Relaxed structures: Na2MnZnSb2

In Na2MnZnSb2, every Sb atom was replaced by P, As or Bi. Each began in the structure of Na2MnZnSb2, and the atoms and the lattice relaxed within its symmetry.

Na2MnZnP2 (P-4m2), spin-polarized, relaxed in PBE (VASP):
{"group": "P-4m2", "cell": {"a": 4.034, "c": 6.886}, "sites": [["Mn", "1a", 0, 0, 0], ["Na", "2g", 0, 0.5, 0.6422], ["P", "2g", 0, 0.5, 0.2069], ["Zn", "1b", 0.5, 0.5, 0]]}

Na2MnZnAs2 (P-4m2), held on the lattice of Na2MnZnSb2, spin-polarized, relaxed in PBE (VASP):
{"group": "P-4m2", "cell": {"a": 4.418, "c": 7.534}, "sites": [["As", "2g", 0, 0.5, 0.1961], ["Mn", "1a", 0, 0, 0], ["Na", "2g", 0, 0.5, 0.6623], ["Zn", "1b", 0.5, 0.5, 0]]}
